Relaxed structures: YCu4Zn2

In YCu4Zn2, a fraction x of the Cu atoms was replaced by Ag. Every composition used one cell of 7 atoms with 4 of these sites, and the atoms and the lattice relaxed.

YCu4Zn2 (I4/mmm), relaxed in GAM (VASP):
{"group": "I4/mmm", "cell": {"a": 6.575, "c": 5.092}, "sites": [["Cu", "8h", 0.1917, 0.1917, 0.5], ["Y", "2a", 0, 0, 0], ["Zn", "4d", 0, 0.5, 0.25]]}

YCu4Zn2 (I4/mmm), relaxed in LDA (CP2K):
{"group": "I4/mmm", "cell": {"a": 6.302, "c": 4.859}, "sites": [["Cu", "8h", 0.1909, 0.1909, 0.5], ["Y", "2a", 0, 0, 0], ["Zn", "4d", 0, 0.5, 0.25]]}

YCu3AgZn2 (Fmm2), relaxed in PBEsol (our DFT code):
{"group": "Fmm2", "cell": {"a": 4.982, "b": 9.327, "c": 9.06}, "sites": [["Ag", "4a", 0, 0, 0.312], ["Cu", "4a", 0, 0, 0.6798], ["Cu", "8c", 0, 0.2, 0.506], ["Y", "4a", 0, 0, 0.9948], ["Zn", "8b", 0.25, 0.25, 0.2507]]}

YCu3AgZn2 (Fmm2), relaxed in GAM (VASP):
{"group": "Fmm2", "cell": {"a": 5.189, "b": 9.632, "c": 9.392}, "sites": [["Ag", "4a", 0, 0, 0.3109], ["Cu", "4a", 0, 0, 0.6806], ["Cu", "8c", 0, 0.2013, 0.5054], ["Y", "4a", 0, 0, 0.9944], ["Zn", "8b", 0.25, 0.25, 0.2517]]}

YCu3AgZn2 (Fmm2), relaxed in r2SCAN+rVV10 (our DFT code):
{"group": "Fmm2", "cell": {"a": 5.001, "b": 9.346, "c": 9.067}, "sites": [["Ag", "4a", 0, 0, 0.3121], ["Cu", "4a", 0, 0, 0.6791], ["Cu", "8c", 0, 0.2, 0.5063], ["Y", "4a", 0, 0, 0.9946], ["Zn", "8b", 0.25, 0.25, 0.2508]]}

YCu2Ag2Zn2 (Imm2), relaxed in PBEsol (our DFT code):
{"group": "Imm2", "cell": {"a": 5.043, "b": 6.68, "c": 6.61}, "sites": [["Ag", "4d", 0, 0.2972, 0.3075], ["Cu", "4d", 0, 0.3176, 0.6973], ["Y", "2a", 0, 0, 0.9862], ["Zn", "4c", 0.2494, 0.5, 0.0021]]}

YCu2Ag2Zn2 (Imm2), relaxed in GAM (VASP):
{"group": "Imm2", "cell": {"a": 5.275, "b": 6.865, "c": 6.891}, "sites": [["Ag", "4d", 0, 0.2949, 0.3063], ["Cu", "4d", 0, 0.3156, 0.696], ["Y", "2a", 0, 0, 0.9841], ["Zn", "4c", 0.2489, 0.5, 0.0057]]}

YCu2Ag2Zn2 (Imm2), relaxed in r2SCAN+rVV10 (our DFT code):
{"group": "Imm2", "cell": {"a": 5.065, "b": 6.695, "c": 6.621}, "sites": [["Ag", "4d", 0, 0.2969, 0.3076], ["Cu", "4d", 0, 0.3184, 0.6973], ["Y", "2a", 0, 0, 0.9854], ["Zn", "4c", 0.2494, 0.5, 0.0024]]}

YCu2Ag2Zn2 (Imm2), relaxed in HSE06 (our DFT code):
{"group": "Imm2", "cell": {"a": 5.155, "b": 6.81, "c": 6.711}, "sites": [["Ag", "4d", 0, 0.2985, 0.3078], ["Cu", "4d", 0, 0.3174, 0.6973], ["Y", "2a", 0, 0, 0.9876], ["Zn", "4c", 0.2497, 0.5, 0.0011]]}

YCu2Ag2Zn2 (Imm2), relaxed in LDA (CP2K):
{"group": "Imm2", "cell": {"a": 4.992, "b": 6.625, "c": 6.548}, "sites": [["Ag", "4d", 0, 0.2967, 0.3072], ["Cu", "4d", 0, 0.3173, 0.6978], ["Y", "2a", 0, 0, 0.986], ["Zn", "4c", 0.2494, 0.5, 0.0019]]}

YCuAg3Zn2 (Fmm2), relaxed in PBEsol (our DFT code):
{"group": "Fmm2", "cell": {"a": 5.121, "b": 9.419, "c": 9.704}, "sites": [["Ag", "4a", 0, 0, 0.2915], ["Ag", "8c", 0, 0.1863, 0.5065], ["Cu", "4a", 0, 0, 0.7005], ["Y", "4a", 0, 0, 0.9901], ["Zn", "8b", 0.25, 0.25, 0.2525]]}

YCuAg3Zn2 (Fmm2), relaxed in GAM (VASP):
{"group": "Fmm2", "cell": {"a": 5.37, "b": 9.782, "c": 10.032}, "sites": [["Ag", "4a", 0, 0, 0.2898], ["Ag", "8c", 0, 0.1867, 0.5062], ["Cu", "4a", 0, 0, 0.7006], ["Y", "4a", 0, 0, 0.9891], ["Zn", "8b", 0.25, 0.25, 0.2541]]}

YCuAg3Zn2 (Fmm2), relaxed in r2SCAN+rVV10 (our DFT code):
{"group": "Fmm2", "cell": {"a": 5.145, "b": 9.436, "c": 9.736}, "sites": [["Ag", "4a", 0, 0, 0.291], ["Ag", "8c", 0, 0.186, 0.5068], ["Cu", "4a", 0, 0, 0.7004], ["Y", "4a", 0, 0, 0.9895], ["Zn", "8b", 0.25, 0.25, 0.2527]]}

YAg4Zn2 (I4/mmm), relaxed in PBEsol (our DFT code):
{"group": "I4/mmm", "cell": {"a": 6.887, "c": 5.189}, "sites": [["Ag", "8h", 0.197, 0.197, 0.5], ["Y", "2a", 0, 0, 0], ["Zn", "4d", 0, 0.5, 0.25]]}

YAg4Zn2 (I4/mmm), relaxed in GAM (VASP):
{"group": "I4/mmm", "cell": {"a": 7.145, "c": 5.455}, "sites": [["Ag", "8h", 0.1973, 0.1973, 0.5], ["Y", "2a", 0, 0, 0], ["Zn", "4d", 0, 0.5, 0.25]]}

YAg4Zn2 (I4/mmm), relaxed in r2SCAN+rVV10 (our DFT code):
{"group": "I4/mmm", "cell": {"a": 6.909, "c": 5.214}, "sites": [["Ag", "8h", 0.1969, 0.1969, 0.5], ["Y", "2a", 0, 0, 0], ["Zn", "4d", 0, 0.5, 0.25]]}

YAg4Zn2 (I4/mmm), relaxed in HSE06 (our DFT code):
{"group": "I4/mmm", "cell": {"a": 7.002, "c": 5.301}, "sites": [["Ag", "8h", 0.1968, 0.1968, 0.5], ["Y", "2a", 0, 0, 0], ["Zn", "4d", 0, 0.5, 0.25]]}

YAg4Zn2 (I4/mmm), relaxed in LDA (CP2K):
{"group": "I4/mmm", "cell": {"a": 6.823, "c": 5.143}, "sites": [["Ag", "8h", 0.1975, 0.1975, 0.5], ["Y", "2a", 0, 0, 0], ["Zn", "4d", 0, 0.5, 0.25]]}
